Computed properties of Ca2MgNi4In3 (P-4m2)

This crystal was derived from Ca2MgPt4Al3 (P-4m2) by replacing Pt by Ni, then replacing Al by In.

VASP relaxed the cell in r2SCAN, with PBE PAW potentials (Mg, Ca_sv, Ni, In_d), a 450 eV cutoff, Gaussian smearing of 0.1 eV. A copy was also relaxed with the machine-learned potential SevenNet-0.

Computing times, on virtual CPUs of a shared Intel Xeon server
Method | k-points | One run
r2SCAN (VASP) | 7×7×3 | 6.2 min on 2 CPUs
r2SCAN-L (VASP) | 7×7×3 | 25 min on 2 CPUs
SevenNet-0 | n/a | under 1 s on 1 CPU
One run is the wall time to compute the 10-atom cell from scratch, at fixed geometry with those k-points, plus any analysis of its bands, orbitals and charges, which differs between methods.

A machine-learned potential finds that this structure, once disturbed, distorts and gains at least 21 meV per atom. The properties listed below are for a state with no moment on Ni. The density of states is a broadened average over interpolated bands, and can be 20% or more from the value at the Fermi level itself.

data_Ca2MgNi4In3
_symmetry_space_group_name_H-M 'P-4m2'
_symmetry_Int_Tables_number 115
_cell_length_a 4.455
_cell_length_b 4.455
_cell_length_c 9.971
_cell_angle_alpha 90
_cell_angle_beta 90
_cell_angle_gamma 90
loop_
_atom_site_label
_atom_site_fract_x
_atom_site_fract_y
_atom_site_fract_z
Mg1 0 0 0
In1 0.5 0.5 0
In2 0.5 0 0.3775
Ca1 0 0.5 0.2663
Ni1 0.5 0.5 0.5
Ni2 0 0 0.5
Ni3 0.5 0 0.1272

At 0 K, SevenNet-0 finds it unstable, with imaginary vibration at the zone centre (down to 41i cm⁻¹).

Formation energy (eV/atom): r2SCAN gives −0.208, SevenNet-0 gives −0.238
Volume per atom (Å³): r2SCAN gives 19.79, SevenNet-0 gives 19.87
Density of states at E_F (states/eV per atom): r2SCAN gives 0.58

It has no band gap in r2SCAN, and the states at the Fermi level are mainly Ni d.